Computed properties of Ba7Sc3N2 (I4/mmm)

Ba7Sc3N2 was modelled from Ba7Bi3O2 (I4/mmm) by replacing O by N, then replacing Bi by Sc.

We optimised the atoms and lattice with plane-wave r2SCAN in VASP, keeping the symmetry. For comparison we relaxed it with PBEsol (VASP) and the machine-learned potential PET-MAD-S 1.6.

Computing times, on virtual CPUs of a shared Intel Xeon server
Method | k-points | One run
r2SCAN (VASP) | 6×6×6 | 6.4 min on 16 CPUs
PBEsol (VASP) | 6×6×6 | 4.7 min on 8 CPUs
PET-MAD-S 1.6 | n/a | under 1 s on 1 CPU
One run is the wall time to compute the 12-atom cell from scratch, at fixed geometry with those k-points, plus any analysis of its bands, orbitals and charges, which differs between methods.

An atom moved by 2.0 Å as the cell relaxed, so its bonds may not be those that it was built with. The cell's proportions changed by 39% as it relaxed. A machine-learned potential finds that this structure, once disturbed, distorts and gains at least 159 meV per atom. The density of states is a broadened average over interpolated bands, and can be 20% or more from the value at the Fermi level itself.

data_Ba7Sc3N2
_symmetry_space_group_name_H-M 'I4/mmm'
_symmetry_Int_Tables_number 139
_cell_length_a 5.042
_cell_length_b 5.042
_cell_length_c 38.375
_cell_angle_alpha 90
_cell_angle_beta 90
_cell_angle_gamma 90
loop_
_atom_site_label
_atom_site_fract_x
_atom_site_fract_y
_atom_site_fract_z
N1 0 0 0.1112
Ba1 0 0 0
Ba2 0 0 0.1748
Ba3 0 0.5 0.0903
Sc1 0 0 0.5
Sc2 0 0 0.2663

Formation energy (eV/atom): r2SCAN gives 0.144, PBEsol gives 0.159, PET-MAD-S 1.6 gives 0.137
Volume per atom (Å³): r2SCAN gives 40.64, PBEsol gives 38.11, PET-MAD-S 1.6 gives 40.61
Bulk modulus (GPa): PET-MAD-S 1.6 gives 21
Density of states within 0.4 eV of E_F (states/eV per atom): r2SCAN gives 1.50, PBEsol gives 1.58

It has no band gap in r2SCAN, and the states at the Fermi level are mainly Sc d.

At 0 K, PET-MAD-S 1.6 finds it unstable, with imaginary vibration in a supercell of 48 atoms (down to 67i cm⁻¹). In r2SCAN it is unstable against its elements.